Relaxed structures: InAuSb2

In InAuSb2, every Au atom was replaced by B or Al. Each began in the structure of InAuSb2, and the atoms and the lattice relaxed within its symmetry.

InBSb2 (P3m1), unstable to distortion according to a learned potential, relaxed in PBEsol (GPAW):
{"group": "P3m1", "cell": {"a": 4.03, "c": 7.121}, "sites": [["B", "1a", 0, 0, 0.5022], ["In", "1c", "2/3", "1/3", 0.0176], ["Sb", "1a", 0, 0, 0.8211], ["Sb", "1c", "2/3", "1/3", 0.4091]]}
